Relaxed structures: SrMg2N2

A uniaxial stress strained SrMg2N2 along [11-20]. Positive strain is tensile. Indices refer to the conventional cell of the ordered crystal (P-3m1). The atoms and the rest of the lattice relaxed, so that the only stress is the imposed one.

SrMg2N2 (P-3m1), relaxed in PBEsol (VASP):
{"group": "P-3m1", "cell": {"a": 3.607, "c": 6.325}, "sites": [["Mg", "2d", "1/3", "2/3", 0.1321], ["N", "2d", "1/3", "2/3", 0.7784], ["Sr", "1b", 0, 0, 0.5]]}

SrMg2N2 (P-3m1), -1.6% uniaxial strain along [11-20], relaxed in PBEsol (VASP):
{"group": "C2/m", "cell": {"a": 6.271, "b": 3.549, "c": 6.349, "beta": 90.21}, "sites": [["Mg", "4i", 0.1659, 0.5, 0.1324], ["N", "4i", 0.1656, 0.5, 0.7784], ["Sr", "2c", 0, 0, 0.5]]}

SrMg2N2 (P-3m1), -0.8% uniaxial strain along [11-20], relaxed in PBEsol (VASP):
{"group": "C2/m", "cell": {"a": 6.259, "b": 3.578, "c": 6.337, "beta": 90.1}, "sites": [["Mg", "4i", 0.1663, 0.5, 0.1323], ["N", "4i", 0.1661, 0.5, 0.7784], ["Sr", "2c", 0, 0, 0.5]]}

SrMg2N2 (P-3m1), +0.8% uniaxial strain along [11-20], relaxed in PBEsol (VASP):
{"group": "C2/m", "cell": {"a": 6.236, "b": 3.636, "c": 6.315, "beta": 90.11}, "sites": [["Mg", "4i", 0.167, 0.5, 0.868], ["N", "4i", 0.1672, 0.5, 0.2215], ["Sr", "2c", 0, 0, 0.5]]}

SrMg2N2 (P-3m1), +1.6% uniaxial strain along [11-20], relaxed in PBEsol (VASP):
{"group": "C2/m", "cell": {"a": 6.225, "b": 3.665, "c": 6.304, "beta": 90.22}, "sites": [["Mg", "4i", 0.1673, 0.5, 0.8682], ["N", "4i", 0.1677, 0.5, 0.2215], ["Sr", "2c", 0, 0, 0.5]]}

SrMg2N2 (P-3m1), +1.6% uniaxial strain along [11-20], other dimensions held, relaxed in PBEsol (VASP):
{"group": "C2/m", "cell": {"a": 6.247, "b": 3.665, "c": 6.325, "beta": 90.0}, "sites": [["Mg", "4i", 0.1674, 0.5, 0.8682], ["N", "4i", 0.1672, 0.5, 0.2213], ["Sr", "2c", 0, 0, 0.5]]}
